Relaxed structures: HgZn4STe4

One point defect at a time was put into HgZn4STe4: Zn vacancy (next to 1 S); Zn vacancy (next to 4 Te); Zn interstitial. The perfect cell has 30 atoms. Its lattice was held, and the atoms relaxed.

HgZn4STe4 (Cm), relaxed in r2SCAN:
{"group": "Cm", "cell": {"a": 7.443, "b": 21.336, "c": 4.304, "beta": 125.33}, "sites": [["Hg", "2a", 0.4662, 0.5, 0.9658], ["S", "2a", 0.217, 0.5, 0.2168], ["Te", "4b", 0.2569, 0.3044, 0.257], ["Te", "4b", 0.2592, 0.102, 0.2593], ["Zn", "4b", 0.0079, 0.2033, 0.0079], ["Zn", "4b", 0.0094, 0.4082, 0.0095]]}

HgZn4STe4 (Cm), relaxed in PBEsol:
{"group": "Cm", "cell": {"a": 7.378, "b": 21.177, "c": 4.269, "beta": 125.36}, "sites": [["Hg", "2a", 0.4649, 0.5, 0.9644], ["S", "2a", 0.2191, 0.5, 0.2189], ["Te", "4b", 0.2568, 0.3046, 0.2569], ["Te", "4b", 0.2588, 0.1019, 0.259], ["Zn", "4b", 0.0081, 0.2034, 0.0081], ["Zn", "4b", 0.0093, 0.4083, 0.0094]]}

A neutral Zn vacancy (next to 1 S) in HgZn4STe4 (Cm), 30-atom cell, relaxed in r2SCAN:
29
Lattice="-4.3036 0 -6.0723 -8.6072 0 6.0723 2.1518 10.6679 3.0361" pbc="T T T"
Zn -6.436 1.916 -3.12
Te -8.601 2.159 -1.574
Te -4.304 2.151 -1.558
Te -4.307 6.493 -1.56
S -4.284 10.64 -1.347
Zn -8.607 4.332 -0.07
Zn -4.297 4.326 -0.061
Zn -4.251 8.717 -0.025
Hg -8.751 0.009 0.297
Te -2.032 8.456 1.369
Te -10.771 4.236 1.475
Te -6.466 4.193 1.491
Te -2.143 4.166 1.479
Te -6.458 8.512 1.493
Zn -10.774 1.977 2.915
Zn -2.155 6.381 2.939
Zn -6.462 1.947 2.968
Zn -10.694 6.419 2.997
Zn -6.512 6.351 3.033
Hg -2.149 10.533 3.216
Hg -10.571 10.557 3.244
Te -8.623 2.155 4.502
Te -4.313 6.515 4.512
Te -8.614 6.617 4.615
S -4.315 10.655 4.743
S -8.616 10.646 4.847
Zn -8.612 4.372 5.934
Zn -4.352 8.727 6.075
Te -6.586 8.487 7.469

A neutral Zn vacancy (next to 1 S) in HgZn4STe4 (Cm), 30-atom cell, relaxed in PBEsol:
29
Lattice="-4.2695 0 -6.0172 -8.5389 0 6.0172 2.1347 10.5885 3.0086" pbc="T T T"
Zn -6.386 1.897 -3.093
Te -8.534 2.136 -1.555
Te -4.267 2.131 -1.543
Te -4.268 6.447 -1.545
S -4.251 10.552 -1.348
Zn -8.54 4.304 -0.071
Zn -4.265 4.297 -0.056
Zn -4.202 8.645 -0.016
Hg -8.676 0.004 0.3
Te -1.961 8.395 1.327
Te -2.122 4.134 1.469
Te -10.685 4.203 1.471
Te -6.418 4.161 1.485
Te -6.404 8.446 1.48
Zn -10.687 1.942 2.878
Zn -6.411 1.925 2.939
Zn -2.134 6.343 2.906
Zn -6.472 6.304 3.017
Zn -10.596 6.382 2.972
Hg -10.515 10.485 3.217
Hg -2.137 10.452 3.182
Te -8.556 2.142 4.465
Te -4.276 6.472 4.469
Te -8.547 6.624 4.61
S -4.281 10.567 4.683
S -8.555 10.525 4.804
Zn -8.54 4.359 5.878
Zn -4.326 8.658 6.028
Te -6.574 8.426 7.379

A neutral Zn vacancy (next to 4 Te) in HgZn4STe4 (Cm), 30-atom cell, relaxed in r2SCAN:
29
Lattice="-4.3036 0 -6.0723 -8.6072 0 6.0723 2.1518 10.6679 3.0361" pbc="T T T"
Zn -6.464 1.969 -3.094
Hg -2.149 10.656 -2.826
Te -8.622 2.19 -1.566
Te -4.307 2.187 -1.561
Te -4.309 6.494 -1.535
S -4.322 10.662 -1.301
Zn -4.368 4.334 0.006
Zn -8.54 4.38 -0.041
Zn -4.38 8.715 -0.004
Te -2.158 8.472 1.449
Te -10.759 4.202 1.469
Te -2.155 4.197 1.473
Te -6.465 4.324 1.592
Te -6.452 8.249 1.58
S -10.748 0.011 1.702
Zn -6.456 2.014 2.879
Zn -10.749 1.976 2.961
Zn -2.186 6.341 3.04
Zn -10.718 6.354 3.02
Hg -6.439 10.55 3.117
Hg -2.173 10.652 3.239
Te -8.535 6.514 4.449
Te -8.598 2.185 4.495
Te -4.384 6.505 4.474
S -4.304 10.649 4.76
Zn -8.597 4.391 5.975
Zn -8.603 8.687 5.959
Zn -4.21 8.672 6.025
Te -6.451 8.494 7.519

A neutral Zn vacancy (next to 4 Te) in HgZn4STe4 (Cm), 30-atom cell, relaxed in PBEsol:
29
Lattice="-4.2695 0 -6.0172 -8.5389 0 6.0172 2.1347 10.5885 3.0086" pbc="T T T"
Zn -6.413 1.956 -3.068
Hg -2.141 10.573 -2.792
Te -8.554 2.172 -1.544
Te -4.275 2.172 -1.541
Te -4.276 6.447 -1.516
S -4.292 10.576 -1.295
Zn -4.344 4.305 0.017
Zn -8.465 4.36 -0.043
Zn -4.353 8.646 0.008
Te -2.136 8.403 1.432
Te -10.672 4.172 1.453
Te -2.134 4.167 1.456
Te -6.419 4.343 1.613
Te -6.404 8.147 1.598
S -10.664 0.009 1.671
Zn -6.402 2.01 2.849
Zn -10.666 1.961 2.934
Zn -10.626 6.306 2.999
Zn -2.177 6.291 3.02
Hg -6.387 10.466 3.097
Hg -2.154 10.567 3.212
Te -8.415 6.468 4.366
Te -4.393 6.462 4.405
Te -8.529 2.166 4.455
S -4.269 10.571 4.709
Zn -8.526 4.369 5.909
Zn -8.531 8.612 5.892
Zn -4.167 8.6 5.972
Te -6.398 8.429 7.449

A neutral Zn interstitial in HgZn4STe4 (Cm), 30-atom cell, relaxed in r2SCAN:
31
Lattice="-4.3036 0 -6.0723 -8.6072 0 6.0723 2.1518 10.6679 3.0361" pbc="T T T"
Hg -4.346 2.152 -4.654
Zn -6.464 1.743 -3.017
Zn -2.128 10.508 -2.733
Te -8.637 2.094 -1.618
Te -4.299 6.381 -1.637
Te -4.273 2.031 -1.439
S -4.267 10.444 -1.368
Zn -8.558 4.305 -0.152
Zn -4.343 4.272 -0.1
Zn -4.308 8.522 -0.098
Te -6.463 4.135 1.421
Te -10.69 4.274 1.375
Te -6.456 8.4 1.397
Te -2.145 8.445 1.401
Te -2.251 4.224 1.462
Zn -10.738 1.829 2.885
Zn -6.457 1.909 2.865
Zn -6.449 6.273 2.94
Zn -10.748 6.375 2.93
Zn -2.165 6.357 2.959
Hg -6.431 10.554 3.182
Hg -2.136 10.484 3.323
Te -8.61 2.036 4.333
Te -8.595 6.489 4.447
Te -4.317 6.488 4.473
S -8.6 10.475 4.623
S -4.318 10.582 4.715
Zn -8.649 4.335 5.849
Zn -8.565 8.638 6.019
Zn -4.34 8.665 6.026
Te -6.461 8.601 7.61

A neutral Zn interstitial in HgZn4STe4 (Cm), 30-atom cell, relaxed in PBEsol:
31
Lattice="-4.2695 0 -6.0172 -8.5389 0 6.0172 2.1347 10.5885 3.0086" pbc="T T T"
Hg -4.303 2.157 -4.583
Zn -6.421 1.744 -2.998
Zn -2.12 10.452 -2.736
Te -8.571 2.068 -1.596
Te -4.264 6.339 -1.621
Te -4.239 2.009 -1.425
S -4.224 10.383 -1.377
Zn -8.485 4.269 -0.159
Zn -4.316 4.239 -0.106
Zn -4.27 8.474 -0.106
Te -6.415 4.092 1.414
Te -10.595 4.232 1.37
Te -6.401 8.337 1.382
Te -2.127 8.385 1.384
Te -2.243 4.184 1.454
Zn -6.401 1.881 2.844
Zn -10.64 1.818 2.866
Zn -6.397 6.221 2.91
Zn -10.662 6.325 2.904
Zn -2.147 6.311 2.93
Hg -6.389 10.464 3.167
Hg -2.119 10.402 3.302
Te -8.534 2.005 4.322
Te -8.526 6.442 4.408
Te -4.283 6.439 4.431
S -8.544 10.41 4.565
S -4.287 10.496 4.66
Zn -8.581 4.305 5.811
Zn -8.499 8.583 5.955
Zn -4.306 8.596 5.972
Te -6.413 8.532 7.534
